Relaxed structures: KLaZr2O6

In KLaZr2O6, every Zr atom was replaced by Ti, Sn or Hf. Each began in the structure of KLaZr2O6, and the atoms and the lattice relaxed within its symmetry.

KLaZr2O6 (Amm2), unstable to distortion according to a learned potential, relaxed in PBEsol (VASP):
{"group": "Amm2", "cell": {"a": 8.306, "b": 5.79, "c": 5.836}, "sites": [["K", "2b", 0.5, 0, 0.9985], ["La", "2a", 0, 0, 0.9603], ["O", "2a", 0, 0, 0.5302], ["O", "2b", 0.5, 0, 0.5083], ["O", "8f", 0.2173, 0.2434, 0.7649], ["Zr", "4c", 0.2527, 0, 0.5004]]}

KLaZr2O6 (Amm2), unstable to distortion according to a learned potential, relaxed in SCAN (VASP):
{"group": "Amm2", "cell": {"a": 8.327, "b": 5.813, "c": 5.852}, "sites": [["K", "2b", 0.5, 0, 0.0006], ["La", "2a", 0, 0, 0.9617], ["O", "2a", 0, 0, 0.5299], ["O", "2b", 0.5, 0, 0.5084], ["O", "8f", 0.2187, 0.244, 0.7642], ["Zr", "4c", 0.2534, 0, 0.5003]]}

KLaTi2O6 (Amm2), relaxed in SCAN (VASP):
{"group": "Amm2", "cell": {"a": 7.824, "b": 5.517, "c": 5.52}, "sites": [["K", "2b", 0.5, 0, 0.0075], ["La", "2a", 0, 0, 0.0109], ["O", "2a", 0, 0, 0.5001], ["O", "2b", 0.5, 0, 0.5045], ["O", "8f", 0.2299, 0.25, 0.253], ["Ti", "4c", 0.2568, 0, 0.5113]]}

KLaSn2O6 (started in P4/mmm), unstable to distortion according to a learned potential, relaxed in SCAN (VASP):
{"group": "Cmmm", "cell": {"a": 5.723, "b": 5.725, "c": 8.158}, "sites": [["K", "2c", 0, 0.5, 0.5], ["La", "2b", 0, 0.5, 0], ["O", "2a", 0, 0, 0], ["O", "2d", 0, 0, 0.5], ["O", "8m", 0.25, 0.25, 0.2189], ["Sn", "4k", 0, 0, 0.2545]]}

KLaHf2O6 (Amm2), unstable to distortion according to a learned potential, relaxed in PBEsol (VASP):
{"group": "Amm2", "cell": {"a": 8.221, "b": 5.746, "c": 5.772}, "sites": [["Hf", "4c", 0.2528, 0, 0.5027], ["K", "2b", 0.5, 0, 0.0027], ["La", "2a", 0, 0, 0.9731], ["O", "2a", 0, 0, 0.5253], ["O", "2b", 0.5, 0, 0.5078], ["O", "8f", 0.2188, 0.2467, 0.7609]]}

KLaHf2O6 (Amm2), unstable to distortion according to a learned potential, relaxed in SCAN (VASP):
{"group": "Amm2", "cell": {"a": 8.217, "b": 5.747, "c": 5.765}, "sites": [["Hf", "4c", 0.2539, 0, 0.5032], ["K", "2b", 0.5, 0, 0.0032], ["La", "2a", 0, 0, 0.9787], ["O", "2a", 0, 0, 0.5223], ["O", "2b", 0.5, 0, 0.5073], ["O", "8f", 0.2207, 0.2476, 0.76]]}

KLaTi2O6 (Amm2), held on the lattice of KLaZr2O6, relaxed in PBEsol (VASP):
{"group": "Amm2", "cell": {"a": 8.306, "b": 5.79, "c": 5.836}, "sites": [["K", "2b", 0.5, 0, 0.9848], ["La", "2a", 0, 0, 0.949], ["O", "2a", 0, 0, 0.5454], ["O", "2b", 0.5, 0, 0.5], ["O", "8f", 0.2274, 0.2448, 0.2817], ["Ti", "4c", 0.2578, 0, 0.476]]}

KLaTi2O6 (Amm2), held on the lattice of KLaZr2O6, relaxed in SCAN (VASP):
{"group": "Amm2", "cell": {"a": 8.327, "b": 5.813, "c": 5.852}, "sites": [["K", "2b", 0.5, 0, 0.9864], ["La", "2a", 0, 0, 0.9507], ["O", "2a", 0, 0, 0.5464], ["O", "2b", 0.5, 0, 0.5003], ["O", "8f", 0.2287, 0.2437, 0.2809], ["Ti", "4c", 0.259, 0, 0.4753]]}
